W2PtS6 (P3m1)

W2PtS6 was modelled from W2SnS6 (P3m1; itself made from WS2 by substitution) by replacing Sn by Pt.

We optimised the atoms and lattice with plane-wave PBE+D3(BJ) in VASP, keeping the symmetry.

Computing times, on virtual CPUs of a shared server
Method | k-points | One run
PBE+D3(BJ) (VASP) | 11×11×2 | not given
r2SCAN (GPAW) | 11×11×2 | 2.2 min on 8 CPUs
One run is the wall time to compute the 9-atom cell from scratch, at fixed geometry with those k-points, plus any analysis of its bands, orbitals and charges, which differs between methods.

The density of states is a broadened average over interpolated bands, and can be 20% or more from the value at the Fermi level itself. The formation energy's elemental references include the S8 molecule.

data_W2PtS6
_symmetry_space_group_name_H-M 'P3m1'
_symmetry_Int_Tables_number 156
_cell_length_a 3.211
_cell_length_b 3.211
_cell_length_c 17.95
_cell_angle_alpha 90
_cell_angle_beta 90
_cell_angle_gamma 120
loop_
_atom_site_label
_atom_site_fract_x
_atom_site_fract_y
_atom_site_fract_z
S1 0 0 0.4206
S2 0 0 0.2484
S3 0.6667 0.3333 0.0875
S4 0.6667 0.3333 0.9143
S5 0.3333 0.6667 0.754
S6 0.3333 0.6667 0.5808
Pt1 0.3333 0.6667 0.3322
W1 0 0 0.0009
W2 0.6667 0.3333 0.6674

Method | Formation energy (eV/atom) | Volume per atom (Å³) | Density of states at E_F (states/eV per atom)
PBE+D3(BJ) | −0.546 | 17.81 | 0.34

It has no band gap in PBE+D3(BJ), and the states at the Fermi level are mainly S p and Pt d. Local-orbital LDA in the program SIESTA disagrees on the formation energy, giving −0.787 eV/atom.